Crystal record: BiScPI (P3m1)

This crystal was modelled from BiSbPI (P3m1; itself made from BiTe by substitution) by replacing Sb by Sc.

How was it computed?
Structure relaxed by PBE+D3(BJ) in the program VASP.

Computing times, on virtual CPUs of a shared server
Method | k-points | One run
PBE+D3(BJ) (VASP) | 9×9×1 | 3.6 min on 1 CPU
One run is the wall time to compute the 12-atom cell from scratch, at fixed geometry with those k-points, plus any analysis of its bands, orbitals and charges, which differs between methods.

A machine-learned potential finds that this structure, once disturbed, distorts and gains at least 184 meV per atom. The density of states is a broadened average over interpolated bands, and can be 20% or more from the value at the Fermi level itself. The formation energy's elemental references include the I2 molecule and orthorhombic P.

Where are the atoms?
The crystal is trigonal (P3m1). Its primitive cell in POSCAR format:
BiScPI
1.0
3.8559 0 0
-1.9279 3.3393 0
0 0 25.0379
P Sc I Bi
3 3 3 3
Direct
0.3333 0.6667 0.0767
0 0 0.602
0.6667 0.3333 0.2334
0.3333 0.6667 0.2783
0.6667 0.3333 0.4547
0.3333 0.6667 0.5483
0.6667 0.3333 0.9758
0 0 0.3702
0.3333 0.6667 0.7708
0.6667 0.3333 0.6718
0 0 0.882
0 0 0.1359

What does the calculation predict?
Property | PBE+D3(BJ)
Formation energy (eV/atom) | −0.363
Volume per atom (Å³) | 26.87
Density of states within 0.4 eV of E_F (states/eV per atom) | 0.56

It has no band gap in PBE+D3(BJ).